Tetragonal RbLiCuSe2 from first principles

This crystal was modelled from RbLiZnSe2 (I-4m2) by replacing Zn by Cd, then replacing Cd by Cu.

How was it computed?
VASP relaxed the cell in PBEsol, with PBE PAW potentials (Li_sv, Cu, Se, Rb_sv), a 520 eV cutoff, Gaussian smearing of 0.1 eV. That geometry also served for the hybrid HSE06 (VASP). A copy was also relaxed with the machine-learned potential SevenNet-0.

Computing times, on virtual CPUs of a shared Intel Xeon server
Method | k-points | One run
PBEsol (VASP) | 8×8×8 | not given
HSE06 (VASP) | 8×8×8 | not given
RPA@r2SCAN (VASP) | n/a | not given
SevenNet-0 | n/a | under 1 s on 1 CPU
PBEsol+DMFT (w2dynamics) | 8×8×8 | 7.7 min on 8 CPUs
One run is the wall time to compute the 5-atom cell from scratch, at fixed geometry with those k-points, plus any analysis of its bands, orbitals and charges, which differs between methods. HSE06 (VASP) takes its exact exchange from every second k-point along each axis. The RPA's time for a cell covers about twenty starts of its program, on the primitive cell and several k-meshes, which count as one run. DMFT's k-points and times are for primitive cells, which can have fewer atoms, and one run covers its bands and all the iterations of its loop.

HSE06 tends to make a metal's bands too wide and its moments too large, so a GGA is often nearer to measurement. The density of states is a broadened average over interpolated bands, and can be 20% or more from the value at the Fermi level itself.

Where are the atoms?
The crystal is tetragonal (I-4m2). Its primitive cell in fractional coordinates:
a, b, c = 4.074, 4.074, 7.29 Å; α, β, γ = 73.77°, 73.77°, 90°
Li 0.25 0.75 0.5
Cu 0.75 0.25 0.5
Se 0.3519 0.3519 0.2962
Se 0.6481 0.6481 0.7038
Rb 0 0 0

What is known of its stability?
At 0 K, PBEsol finds no imaginary vibration at the zone centre. The RPA's numerical error is about 5 meV per atom in a crystal with a clear gap and 15 in one without, or at times three times that, so it doesn't resolve smaller differences. In RPA@r2SCAN (VASP), at the PBEsol geometry and so with some strain energy, this crystal's formation energy from the elements is −0.923 eV/atom.

What does the calculation predict?
Property | PBEsol | HSE06 | SevenNet-0
Formation energy (eV/atom) | −0.803 | n/a | −0.798
Volume per atom (Å³) | 22.23 | n/a | 24.00
Bulk modulus (GPa) | 31 | n/a | 21
Density of states at E_F (states/eV per atom) | 0.62 | 0.41 | n/a
Shear modulus (GPa) | 14 | n/a | 9
Debye temperature from elasticity (K) | 201 | n/a | 169
Highest phonon at Γ (cm⁻¹) | 396 | n/a | 343

It has no band gap in PBEsol, and the states at the Fermi level are mainly Se p and Cu d. It has none in HSE06 either. Dynamical mean-field theory (PBEsol+DMFT in w2dynamics; U = 9.4 eV and J = 0.98 eV on Cu d; a static U of 3 eV on Se p) describes the paramagnet at 600 K. Such results depend on U and J, and some true Mott insulators stay metals. The paramagnet is a Fermi liquid. It has a mass enhancement of 1.0 and no large unscreened d moment.